Computed properties of ZnAuAlO4 (R3m)

ZnAuAlO4 was derived from ZnAuGaO4 (R3m; itself made from InGaZnO4 by substitution) by replacing Ga by Al.

The geometry is from PBEsol (VASP, 520 eV cutoff) under symmetry constraints. Values from the machine-learned potential MACE-MPA-0 follow a separate relaxation.

Computing times, on virtual CPUs of a shared server
Method | k-points | One run
PBEsol (VASP) | 13×13×13 | 2.5 min on 2 CPUs
MACE-MPA-0 | n/a | under 1 s on 1 CPU
One run is the wall time to compute the 7-atom cell from scratch, at fixed geometry with those k-points, plus any analysis of its bands, orbitals and charges, which differs between methods.

A machine-learned potential finds that this structure, once disturbed, distorts and gains at least 133 meV per atom. The density of states is a broadened average over interpolated bands, and can be 20% or more from the value at the Fermi level itself.

{"space_group": "R3m (No. 160, hexagonal axes)", "abc_angstrom": [3.321, 3.321, 24.937], "angles": [90, 90, 120], "sites": [["O", "3a", 0, 0, 0.7019], ["O", "3a", 0, 0, 0.2894], ["O", "3a", 0, 0, 0.8792], ["O", "3a", 0, 0, 0.138], ["Zn", "3a", 0, 0, 0.7816], ["Al", "3a", 0, 0, 0.2131], ["Au", "3a", 0, 0, 0.9967]]}

At 0 K, MACE-MPA-0 finds it unstable, with imaginary vibration at the zone centre (down to 225i cm⁻¹).

Method | Formation energy (eV/atom) | Volume per atom (Å³) | Density of states at E_F (states/eV per atom)
PBEsol | −1.397 | 11.34 | 0.31
MACE-MPA-0 | −1.471 | 11.80 | n/a

It has no band gap in PBEsol, and the states at the Fermi level are mainly Au d and O p.